Trigonal Ru2Co3AgAl6 from first principles

The starting structure is that of RuCoAl2 (Fm-3m), with 1/3 of the Ru replaced by Ag in one ordered arrangement.

PBE: plane-wave DFT (VASP), gave the structure
PET-OMat-S: machine-learned potential, relaxed for itself
LDA: all-electron DFT (FLEUR), at the PBE geometry

Computing times, on virtual CPUs of a shared server
Method | k-points | One run
PBE (VASP) | 8×8×3 | not given
LDA (FLEUR) | 8×8×3 | 15 min on 4 CPUs
PET-OMat-S | n/a | under 1 s on 1 CPU
One run is the wall time to compute the 12-atom cell from scratch, at fixed geometry with those k-points, plus any analysis of its bands, orbitals and charges, which differs between methods.

The density of states is a broadened average over interpolated bands, and can be 20% or more from the value at the Fermi level itself. The spins were started parallel, and another order may lie lower.

The crystal is trigonal (P-3m1). Its primitive cell in extended XYZ format, in Å:
12
Lattice="4.1906 0 0 -2.0953 3.6292 0 0 0 10.3241" pbc="T T T"
Al 0 2.419 6.134
Al 2.095 1.21 4.191
Al 0 0 2.467
Al 0 2.419 0.845
Al 2.095 1.21 9.479
Al 0 0 7.857
Co 2.095 1.21 6.884
Co 0 2.419 3.44
Co 0 0 0
Ru 2.095 1.21 1.711
Ru 0 2.419 8.613
Ag 0 0 5.162

Formation energy (eV/atom): PBE gives −0.491, PET-OMat-S gives −0.491
Bulk modulus (GPa): PET-OMat-S gives 165
Density of states within 0.4 eV of E_F (states/eV per atom): PBE gives 0.46, LDA gives 0.52

At 0 K, PET-OMat-S finds no imaginary vibration in a supercell of 48 atoms.